KAlTi2O6 (C2/c)

The starting structure is a calculated one from the Alexandria database (agm004974863).

Method
The geometry is from HSE06 (VASP, 520 eV cutoff) under symmetry constraints. Values from r2SCAN (VASP) and the machine-learned potential MACE-MPA-0 follow a separate relaxation.

Computing times, on virtual CPUs of a shared Intel Xeon server
Method | k-points | One run
HSE06 (VASP) | 2×2×2 | 15 min on 16 CPUs
r2SCAN (VASP) | 3×3×4 | 7.6 min on 2 CPUs
MACE-MPA-0 | n/a | 1 s on 1 CPU
One run is the wall time to compute the 20-atom cell from scratch, at fixed geometry with those k-points, plus any analysis of its bands, orbitals and charges, which differs between methods. Semilocal runs correct the energies, forces and stresses of HSE06 (VASP) for a coarse k-mesh, and a single run's time leaves them out.

The HSE06 k-mesh is coarse, which can put its gap about 0.1 eV off.

Structure
data_KAlTi2O6
_symmetry_space_group_name_H-M 'C2/c'
_symmetry_Int_Tables_number 15
_cell_length_a 9.12
_cell_length_b 11.477
_cell_length_c 6.124
_cell_angle_alpha 90
_cell_angle_beta 112.25
_cell_angle_gamma 90
loop_
_atom_site_label
_atom_site_fract_x
_atom_site_fract_y
_atom_site_fract_z
O1 0.0711 0.7166 0.0108
O2 0.3778 0.0379 0.058
O3 0.1458 0.1059 0.2311
Al1 0 0.2022 0.25
K1 0 0.1038 0.75
Ti1 0.3561 0.0809 0.347

K has 6 O at 2.74 to 2.77 Å; Ti has 5 O at 1.78 to 2.32 Å; Al has 4 O at 1.75 to 1.77 Å.

Stability
At 0 K, PBEsol in the program VASP finds no imaginary vibration at the zone centre.

Properties
Band gap (eV): HSE06 gives 5.08, r2SCAN gives 3.79
Formation energy (eV/atom): HSE06 gives −3.042, r2SCAN gives −3.152, MACE-MPA-0 gives −3.031
Volume per atom (Å³): HSE06 gives 14.83, r2SCAN gives 14.81, MACE-MPA-0 gives 15.33
Bulk modulus (GPa): MACE-MPA-0 gives 68

In HSE06 the gap is nearly direct; the conduction edge is mainly Ti d.